Relaxed structures: Ga3As2Sb

One point defect at a time was put into Ga3As2Sb: Sb-on-As antisite; Sb-on-Ga antisite (next to 2 As and 2 Sb); As-on-Sb antisite. The perfect cell has 30 atoms. Its lattice was held, and the atoms relaxed.

Ga3As2Sb (Cm), relaxed in PBE (VASP):
{"group": "Cm", "cell": {"a": 7.229, "b": 12.526, "c": 4.181, "beta": 125.33}, "sites": [["As", "4b", 0.5, 0.3318, 0.9998], ["Ga", "2a", 0.2265, 0, 0.2268], ["Ga", "4b", 0.2612, 0.3248, 0.2613], ["Sb", "2a", 0.0011, 0.5, 0.0011]]}

A neutral Sb-on-As antisite in Ga3As2Sb (Cm), 30-atom cell, relaxed in PBE (VASP):
30
Lattice="6.2709 -6.2631 2.9489 -6.2709 -6.2631 -2.9489 8.3612 0 -5.8978" pbc="T T T"
Ga 2.084 -6.242 -7.525
Sb -0.001 -6.272 -5.896
Sb 4.152 -6.257 -5.898
As 8.378 -2.105 -5.886
Ga 4.055 -8.465 -4.416
Ga 8.475 -8.464 -4.431
Ga -0.025 -8.441 -4.358
Ga 4.181 -4.067 -4.362
Ga 8.351 -4.085 -4.372
Ga 0 -4.161 -4.276
As -2.108 -8.371 -2.954
Sb 6.27 -8.36 -2.953
As 10.498 -8.372 -2.957
As 10.424 -4.167 -2.968
As 6.268 -4.116 -2.953
As 2.048 -8.373 -2.941
As -2.096 -4.177 -2.91
As 2.115 -4.169 -2.933
Ga -2.111 -6.287 -1.595
Ga 2.117 -6.264 -1.611
Ga 10.453 -6.265 -1.623
Ga 6.269 -6.142 -1.541
Ga 2.118 -10.345 -1.414
Ga 2.083 -2.199 -1.408
As 0.015 -10.426 -0.044
Sb 0.013 -6.261 -0.025
Sb 4.175 -6.256 0.044
Sb 8.386 -6.262 0.016
Ga 4.161 -4.054 1.545
Ga 4.221 -8.464 1.552

A neutral Sb-on-Ga antisite (next to 2 As and 2 Sb) in Ga3As2Sb (Cm), 30-atom cell, spin-polarized, relaxed in PBE (VASP):
30
Lattice="6.2709 -6.2631 2.9489 -6.2709 -6.2631 -2.9489 8.3612 0 -5.8978" pbc="T T T"
Ga 2.108 -6.263 -7.469
Sb -0.007 -6.263 -5.888
Sb 4.194 -6.263 -5.859
Sb 8.33 -6.263 -5.904
Ga 4.139 -8.496 -4.382
Ga 8.38 -8.477 -4.413
Ga 4.139 -4.03 -4.382
Ga 8.38 -4.05 -4.413
Ga 0 -8.383 -4.319
Ga 0 -4.143 -4.319
As 6.268 -8.672 -3.107
As 6.268 -3.854 -3.107
As 10.424 -8.361 -2.973
As 10.424 -4.165 -2.973
As -2.089 -8.376 -2.929
As 2.095 -8.362 -2.932
As -2.089 -4.15 -2.929
As 2.095 -4.164 -2.932
Sb 6.268 -6.263 -1.731
Ga -2.114 -6.263 -1.611
Ga 2.078 -6.263 -1.589
Ga 10.464 -6.263 -1.634
Ga 2.105 -10.302 -1.378
Ga 2.105 -2.224 -1.378
As 0.028 -10.447 -0.002
As 0.028 -2.079 -0.002
Sb 4.073 -6.263 0.148
Sb 8.488 -6.263 0.115
Ga 4.192 -8.496 1.599
Ga 4.192 -4.03 1.599

A neutral As-on-Sb antisite in Ga3As2Sb (Cm), 30-atom cell, relaxed in PBE (VASP):
30
Lattice="6.2709 -6.2631 2.9489 -6.2709 -6.2631 -2.9489 8.3612 0 -5.8978" pbc="T T T"
Ga 2.098 -6.263 -7.508
Sb -0.017 -6.263 -5.908
Sb 4.195 -6.263 -5.882
Ga 4.198 -8.476 -4.363
Ga 8.333 -8.454 -4.36
Ga 4.198 -4.05 -4.363
Ga 8.333 -4.072 -4.36
Ga 0.009 -8.439 -4.347
Ga 0.009 -4.087 -4.347
As 10.454 -8.358 -2.986
As 10.454 -4.168 -2.986
As -2.086 -8.391 -2.948
As 2.118 -8.357 -2.934
As 6.257 -8.363 -2.913
As 2.118 -4.169 -2.934
As 6.257 -4.163 -2.913
As -2.086 -4.136 -2.948
Ga -2.072 -6.263 -1.607
Ga 10.413 -6.263 -1.63
Ga 2.203 -6.263 -1.539
Ga 6.166 -6.263 -1.528
Ga 2.092 -10.33 -1.406
Ga 2.092 -2.196 -1.406
As -0.018 -10.43 -0.016
Sb 0.035 -6.263 0.001
As 4.182 -6.263 0.003
Sb 8.327 -6.263 0.012
As -0.018 -2.096 -0.016
Ga 4.181 -8.357 1.466
Ga 4.181 -4.169 1.466
